Crystal record: IrCuAl4 (R-3m)

The starting structure is that of PtAl2 (Fm-3m), with Pt replaced by equal parts of Ir and Cu in one ordered arrangement.

The geometry is from PBE (420 eV cutoff) under symmetry constraints. Values from the machine-learned potential PET-OMAD-S follow a separate relaxation.

Computing times, on virtual CPUs of a shared Intel Xeon (Granite Rapids) server
Method | k-points | One run
PBE | 10×10×10 | 52 s on 1 CPU
r2SCAN | 10×10×10 | 2.6 min on 1 CPU
PET-OMAD-S | n/a | under 1 s on 1 CPU
One run is the wall time to compute the 6-atom cell from scratch, at fixed geometry with those k-points, plus any analysis of its bands, orbitals and charges, which differs between methods.

The density of states is a broadened average over interpolated bands, and can be 20% or more from the value at the Fermi level itself.

Property | PBE | PET-OMAD-S
Formation energy (eV/atom) | −0.454 | −0.400
Volume per atom (Å³) | 16.72 | 16.25
Bulk modulus (GPa) | 109 | 108
Density of states at E_F (states/eV per atom) | 0.34 | n/a
Shear modulus (GPa) | 44 | 43
Debye temperature from elasticity (K) | 352 | 346
Highest phonon at Γ (cm⁻¹) | 307 | 310

It has no band gap in PBE.

At 0 K, PBE finds no imaginary vibration at the zone centre.

The crystal is trigonal (R-3m). Its primitive cell in fractional coordinates:
a, b, c = 4.131, 4.131, 7.193 Å; α, β, γ = 106.69°, 73.31°, 120°
Al 0.6251 0.3749 0.1246
Al 0.8748 0.1252 0.3757
Al 0.1252 0.8748 0.6243
Al 0.3749 0.6251 0.8754
Cu 0.5 0.5 0.5
Ir 0 0 0